Relaxed structures: Ga2Al2AsSb3

One point defect at a time was put into Ga2Al2AsSb3: Al-on-Ga antisite (site 4 of 4); Sb vacancy (site 5 of 6); Ga-on-Sb antisite (site 6 of 6). The perfect cell has 48 atoms. Its lattice was held, and the atoms relaxed.

A neutral Al-on-Ga antisite (site 4 of 4) in Ga2Al2AsSb3 (Cm), 48-atom cell, relaxed in r2SCAN:
48
Lattice="-0.0005 7.4134 0.0007 6.4204 3.7063 -0.0007 -2.1358 -1.2379 -27.8946" pbc="T T T"
Al 0.004 2.468 -27.681
Al 4.284 2.468 -27.681
Al 2.144 6.176 -27.681
Sb 2.144 1.233 -26.761
Sb 0.004 4.94 -26.762
Sb 4.284 4.94 -26.763
Ga 2.144 1.233 -24.099
Ga 0.003 4.94 -24.1
Ga 4.284 4.94 -24.1
As 0.003 -0.002 -23.388
As 2.143 3.705 -23.388
As 4.284 7.411 -23.388
Ga 0.003 -0.002 -20.927
Ga 2.143 3.705 -20.927
Ga 4.284 7.411 -20.927
As 0.003 2.469 -20.195
As 4.283 2.469 -20.196
As 2.143 6.176 -20.195
Al 0.003 2.47 -17.733
Al 4.283 2.469 -17.735
Al 2.143 6.176 -17.733
Sb 2.143 1.234 -16.8
Sb 0.002 4.941 -16.799
Sb 4.283 4.94 -16.8
Ga 2.143 1.234 -14.159
Ga 0.001 4.941 -14.159
Ga 4.283 4.94 -14.159
Sb 0.003 -0.001 -13.239
Sb 2.141 3.706 -13.239
Sb 4.282 7.41 -13.239
Al 0.004 0 -10.571
Al 2.139 3.707 -10.571
Al 4.282 7.409 -10.571
Sb 0.001 2.47 -9.631
Sb 4.282 2.47 -9.649
Sb 2.141 6.177 -9.631
Ga 0.001 2.471 -6.98
Al 4.282 2.47 -6.988
Ga 2.141 6.177 -6.98
Sb 2.134 1.23 -6.059
Sb 0.009 4.937 -6.058
Sb 4.281 4.95 -6.059
Al 2.137 1.233 -3.39
Al 0.004 4.94 -3.39
Al 4.281 4.946 -3.39
Sb -0.002 -0.001 -2.456
Sb 2.142 3.705 -2.456
Sb 4.28 7.415 -2.456

A neutral Al-on-Ga antisite (site 4 of 4) in Ga2Al2AsSb3 (Cm), 48-atom cell, relaxed in PBEsol (doubtful: it relaxed to a cell whose proportions differ from the given one's by over 8%):
48
Lattice="0.0003 7.3929 -0.0006 6.4023 3.6967 0.0005 -2.1374 -1.2301 -27.7918" pbc="T T T"
Al -0.002 2.466 -27.565
Al 4.264 2.466 -27.565
Al 2.131 6.164 -27.565
Sb 2.131 1.234 -26.642
Sb -0.003 4.931 -26.646
Sb 4.265 4.931 -26.645
Ga 2.132 1.234 -23.984
Ga -0.002 4.931 -23.986
Ga 4.266 4.931 -23.985
As -0.003 0.002 -23.311
As 2.131 3.698 -23.311
As 4.266 7.395 -23.311
Ga -0.002 0.002 -20.855
Ga 2.132 3.699 -20.855
Ga 4.266 7.395 -20.855
As -0.002 2.466 -20.146
As 4.266 2.466 -20.147
As 2.132 6.163 -20.146
Al -0.002 2.466 -17.692
Al 4.266 2.466 -17.693
Al 2.132 6.162 -17.692
Sb 2.133 1.234 -16.746
Sb -0.003 4.93 -16.746
Sb 4.266 4.929 -16.746
Ga 2.133 1.234 -14.119
Ga -0.003 4.93 -14.119
Ga 4.267 4.929 -14.119
Sb 0 0.002 -13.191
Sb 2.13 3.699 -13.191
Sb 4.266 7.392 -13.191
Al 0.002 0.003 -10.533
Al 2.129 3.699 -10.533
Al 4.267 7.39 -10.533
Sb -0.001 2.465 -9.591
Sb 4.267 2.465 -9.611
Sb 2.133 6.161 -9.591
Al 4.268 2.465 -6.958
Ga 0 2.465 -6.95
Ga 2.134 6.162 -6.95
Sb 2.124 1.228 -6.031
Sb 0.009 4.924 -6.032
Sb 4.268 4.94 -6.031
Al 2.13 1.231 -3.369
Al 0.003 4.927 -3.37
Al 4.268 4.933 -3.369
Sb -0.002 -0.001 -2.439
Sb 2.136 3.696 -2.439
Sb 4.268 7.396 -2.439

A neutral Sb vacancy (site 5 of 6) in Ga2Al2AsSb3 (Cm), 48-atom cell, relaxed in r2SCAN:
47
Lattice="-0.0005 7.4134 0.0007 6.4204 3.7063 -0.0007 -2.1358 -1.2379 -27.8946" pbc="T T T"
Al 0.041 2.493 -27.852
Al 4.23 2.494 -27.86
Al 2.136 6.121 -27.856
Sb -0.033 4.956 -26.897
Sb 4.304 4.954 -26.896
Sb 2.137 8.612 -26.896
Ga -0.01 4.945 -24.215
Ga 4.288 4.944 -24.214
Ga 2.139 8.636 -24.214
As 2.138 3.703 -23.464
As 0 -0.003 -23.441
As 4.279 7.411 -23.441
Ga 0.001 -0.002 -20.965
Ga 2.141 3.704 -20.98
Ga 4.281 7.411 -20.965
As 0.001 2.469 -20.202
As 4.28 2.471 -20.202
As 2.143 6.173 -20.201
Al 0.002 2.468 -17.722
Al 4.283 2.475 -17.722
Al 2.148 6.172 -17.721
Sb 0.002 4.941 -16.753
Sb 2.143 8.646 -16.753
Sb 4.286 4.941 -16.729
Ga 0.007 4.942 -14.087
Ga 2.148 8.648 -14.087
Ga 4.291 4.942 -14.049
Sb 2.134 3.699 -13.108
Sb 0.021 7.404 -13.102
Sb 4.286 7.429 -13.104
Al 2.142 3.703 -10.396
Al 0.03 7.401 -10.388
Al 4.288 7.432 -10.391
Sb -0.027 2.45 -9.431
Sb 4.292 2.519 -9.418
Sb 2.195 6.153 -9.406
Ga -0.276 2.309 -6.703
Ga 4.287 2.821 -6.681
Ga 2.463 5.996 -6.665
Sb 0.008 4.947 -6.066
Sb 2.148 8.646 -6.066
Al 4.258 4.939 -4.028
Al 2.128 1.234 -3.431
Al -0.013 4.939 -3.431
Sb -0.111 0.054 -2.662
Sb 2.222 3.759 -2.653
Sb 4.267 7.299 -2.657

A neutral Sb vacancy (site 5 of 6) in Ga2Al2AsSb3 (Cm), 48-atom cell, relaxed in PBEsol (doubtful: it relaxed to a cell whose proportions differ from the given one's by over 8%):
47
Lattice="0.0003 7.3929 -0.0006 6.4023 3.6967 0.0005 -2.1374 -1.2301 -27.7918" pbc="T T T"
Al 0.054 2.5 -27.779
Al 4.205 2.5 -27.78
Al 2.13 6.094 -27.781
Sb -0.044 4.952 -26.803
Sb 4.302 4.952 -26.801
Sb 2.13 8.581 -26.803
Ga -0.015 4.937 -24.11
Ga 4.275 4.936 -24.107
Ga 2.131 8.614 -24.11
As 2.129 3.697 -23.413
As -0.003 7.394 -23.383
As 4.264 7.395 -23.382
Ga -0.003 0.001 -20.903
Ga 2.13 3.698 -20.922
Ga 4.265 7.395 -20.903
As -0.004 2.465 -20.14
As 4.262 2.469 -20.14
As 2.132 6.158 -20.14
Al -0.005 2.464 -17.661
Al 4.264 2.474 -17.661
Al 2.138 6.156 -17.662
Sb -0.004 4.931 -16.681
Sb 2.132 8.624 -16.681
Sb 4.268 4.931 -16.647
Ga 2.134 1.234 -14.023
Ga 0 4.932 -14.023
Ga 4.269 4.932 -13.974
Sb 2.117 3.689 -13.033
Sb 0.017 7.385 -13.032
Sb 4.268 7.415 -13.031
Al 2.122 3.691 -10.324
Al 0.018 7.386 -10.324
Al 4.27 7.414 -10.324
Sb -0.042 2.442 -9.336
Sb 4.271 2.518 -9.332
Sb 2.181 6.139 -9.333
Ga -0.34 2.27 -6.615
Ga 4.274 2.856 -6.609
Ga 2.475 5.972 -6.61
Sb 2.135 1.238 -6.039
Sb 0.005 4.928 -6.04
Al 4.265 4.926 -4.235
Al 2.131 1.23 -3.407
Al -0.003 4.926 -3.408
Sb -0.15 0.081 -2.684
Sb 2.277 3.778 -2.683
Sb 4.264 7.221 -2.685

A neutral Ga-on-Sb antisite (site 6 of 6) in Ga2Al2AsSb3 (Cm), 48-atom cell, relaxed in r2SCAN:
48
Lattice="-0.0005 7.4134 0.0007 6.4204 3.7063 -0.0007 -2.1358 -1.2379 -27.8946" pbc="T T T"
Al 2.143 6.176 -27.794
Al 0.004 2.469 -27.701
Al 4.284 2.469 -27.702
Sb 0.019 4.949 -26.785
Sb 4.268 4.95 -26.788
Sb 2.144 8.629 -26.786
Ga 2.145 1.234 -24.131
Ga 0.004 4.94 -24.131
Ga 4.285 4.94 -24.132
As 2.144 3.708 -23.402
As 0.007 7.41 -23.401
As 4.281 7.409 -23.402
Ga 2.144 3.705 -20.943
Ga 0.004 7.411 -20.942
Ga 4.283 7.411 -20.942
As 0.003 2.469 -20.206
As 4.283 2.469 -20.206
As 2.143 6.175 -20.203
Al 0.003 2.469 -17.745
Al 4.283 2.469 -17.746
Al 2.142 6.176 -17.743
Sb 2.143 1.233 -16.799
Sb 0.001 4.94 -16.798
Sb 4.282 4.94 -16.799
Ga 2.142 1.234 -14.155
Ga 0.002 4.941 -14.154
Ga 4.282 4.941 -14.155
Sb 0.002 -0.002 -13.224
Sb 2.141 3.705 -13.224
Sb 4.281 7.411 -13.221
Al 0.001 -0.001 -10.55
Al 2.141 3.705 -10.55
Al 4.281 7.412 -10.544
Sb 0.002 2.469 -9.616
Sb 4.281 2.472 -9.617
Sb 2.139 6.176 -9.616
Ga -0.008 2.476 -6.958
Ga 2.151 6.183 -6.958
Ga 4.281 9.873 -6.958
Sb 2.138 1.236 -6.034
Sb 0.004 4.943 -6.034
Sb 4.281 4.938 -6.036
Al -0.138 4.862 -3.35
Al 4.282 5.102 -3.351
Al 2.279 8.569 -3.349
Sb 0.001 0 -2.487
Sb 2.141 3.707 -2.487
Ga 4.281 7.413 -2.381

A neutral Ga-on-Sb antisite (site 6 of 6) in Ga2Al2AsSb3 (Cm), 48-atom cell, relaxed in PBEsol (doubtful: it relaxed to a cell whose proportions differ from the given one's by over 8%):
48
Lattice="0.0003 7.3929 -0.0006 6.4023 3.6967 0.0005 -2.1374 -1.2301 -27.7918" pbc="T T T"
Al 2.13 6.162 -27.681
Al -0.003 2.466 -27.596
Al 4.265 2.467 -27.595
Sb 0.012 4.939 -26.679
Sb 4.249 4.94 -26.679
Sb 2.132 8.608 -26.68
Ga -0.001 4.931 -24.019
Ga 4.265 4.931 -24.019
Ga 2.132 8.626 -24.02
As 2.131 3.7 -23.337
As -0.001 7.393 -23.337
As 4.263 7.393 -23.337
Ga -0.003 0.002 -20.871
Ga 2.131 3.697 -20.871
Ga 4.265 7.394 -20.87
As -0.003 2.465 -20.165
As 4.264 2.465 -20.164
As 2.13 6.161 -20.165
Al -0.003 2.465 -17.707
Al 4.265 2.465 -17.707
Al 2.13 6.161 -17.707
Sb 2.13 1.232 -16.746
Sb -0.005 4.928 -16.746
Sb 4.264 4.929 -16.746
Ga 2.132 1.233 -14.114
Ga -0.002 4.93 -14.114
Ga 4.266 4.93 -14.114
Sb -0.002 0.001 -13.177
Sb 2.132 3.697 -13.177
Sb 4.266 7.394 -13.174
Al -0.001 0.002 -10.51
Al 2.134 3.697 -10.51
Al 4.268 7.395 -10.505
Sb 0.001 2.464 -9.567
Sb 4.267 2.467 -9.567
Sb 2.132 6.161 -9.569
Ga -0.01 2.472 -6.917
Ga 2.146 6.169 -6.918
Ga 4.27 9.847 -6.917
Sb 2.131 1.236 -5.994
Sb 0.005 4.933 -5.994
Sb 4.269 4.926 -5.994
Al -0.136 4.852 -3.312
Al 4.268 5.089 -3.311
Al 2.273 8.547 -3.313
Sb 0.001 0.002 -2.476
Sb 2.135 3.697 -2.476
Ga 4.271 7.395 -2.373
